Relaxed structures: Ni3O8

In Ni3O8, one O atom in 24 (4-fold site) was replaced by N or S. All runs used one cell of 33 atoms, in which the atoms and the lattice relaxed.

N substituting for O (4-fold site) in Ni3O8 (R-3), 1 in 24, spin-polarized, not the ground state, relaxed in r2SCAN:
{"group": "P3", "cell": {"a": 6.583, "c": 7.955}, "sites": [["N", "1a", 0, 0, 0.9084], ["Ni", "3d", 0.0005, 0.5008, 0.5007], ["Ni", "3d", 0.1636, 0.3274, 0.8344], ["Ni", "3d", 0.3341, 0.1678, 0.1666], ["O", "1a", 0, 0, 0.0792], ["O", "1b", "1/3", "2/3", 0.5769], ["O", "1b", "1/3", "2/3", 0.7604], ["O", "1c", "2/3", "1/3", 0.2425], ["O", "1c", "2/3", "1/3", 0.4263], ["O", "3d", 0.049, 0.7673, 0.3578], ["O", "3d", 0.0518, 0.618, 0.024], ["O", "3d", 0.0981, 0.3813, 0.3066], ["O", "3d", 0.2812, 0.048, 0.6439], ["O", "3d", 0.3797, 0.2811, 0.6957], ["O", "3d", 0.4331, 0.0496, 0.9724]]}

N substituting for O (4-fold site) in Ni3O8 (R-3), 1 in 24, spin-polarized, not the ground state, relaxed in PBEsol:
{"group": "P3", "cell": {"a": 6.54, "c": 7.918}, "sites": [["N", "1a", 0, 0, 0.9075], ["Ni", "3d", 0.0005, 0.5009, 0.5006], ["Ni", "3d", 0.1631, 0.8368, 0.835], ["Ni", "3d", 0.3342, 0.1677, 0.1667], ["O", "1a", 0, 0, 0.0805], ["O", "1b", "1/3", "2/3", 0.5746], ["O", "1b", "1/3", "2/3", 0.7611], ["O", "1c", "2/3", "1/3", 0.2413], ["O", "1c", "2/3", "1/3", 0.4286], ["O", "3d", 0.0487, 0.7672, 0.3579], ["O", "3d", 0.0505, 0.6178, 0.0248], ["O", "3d", 0.0983, 0.3822, 0.3063], ["O", "3d", 0.2814, 0.0477, 0.6427], ["O", "3d", 0.3805, 0.2819, 0.6947], ["O", "3d", 0.4325, 0.0498, 0.9733]]}

S substituting for O (4-fold site) in Ni3O8 (R-3), 1 in 24, spin-polarized, not the ground state, relaxed in r2SCAN:
{"group": "P3", "cell": {"a": 6.698, "c": 8.031}, "sites": [["Ni", "3d", 0.1717, 0.3459, 0.83], ["Ni", "3d", 0.3375, 0.1694, 0.1721], ["Ni", "3d", 0.5001, 0.4996, 0.4984], ["O", "1a", 0, 0, 0.1026], ["O", "1b", "1/3", "2/3", 0.5733], ["O", "1b", "1/3", "2/3", 0.7554], ["O", "1c", "2/3", "1/3", 0.2423], ["O", "1c", "2/3", "1/3", 0.4242], ["O", "3d", 0.0493, 0.6168, 0.0257], ["O", "3d", 0.0528, 0.7649, 0.3612], ["O", "3d", 0.1, 0.3829, 0.3098], ["O", "3d", 0.2901, 0.0535, 0.638], ["O", "3d", 0.3854, 0.2849, 0.6879], ["O", "3d", 0.4329, 0.0465, 0.9763], ["S", "1a", 0, 0, 0.9043]]}

S substituting for O (4-fold site) in Ni3O8 (R-3), 1 in 24, spin-polarized, not the ground state, relaxed in PBEsol (doubtful):
{"group": "P3", "cell": {"a": 6.663, "c": 7.983}, "sites": [["Ni", "3d", 0.1717, 0.8277, 0.8307], ["Ni", "3d", 0.3376, 0.1697, 0.1722], ["Ni", "3d", 0.4995, 0.0003, 0.4984], ["O", "1a", 0, 0, 0.1043], ["O", "1b", "1/3", "2/3", 0.5714], ["O", "1b", "1/3", "2/3", 0.7559], ["O", "1c", "2/3", "1/3", 0.2414], ["O", "1c", "2/3", "1/3", 0.4246], ["O", "3d", 0.0498, 0.6168, 0.0231], ["O", "3d", 0.0533, 0.7621, 0.363], ["O", "3d", 0.0997, 0.3838, 0.3123], ["O", "3d", 0.2909, 0.0539, 0.6381], ["O", "3d", 0.3858, 0.2846, 0.6882], ["O", "3d", 0.4304, 0.0428, 0.974], ["S", "1a", 0, 0, 0.903]]}
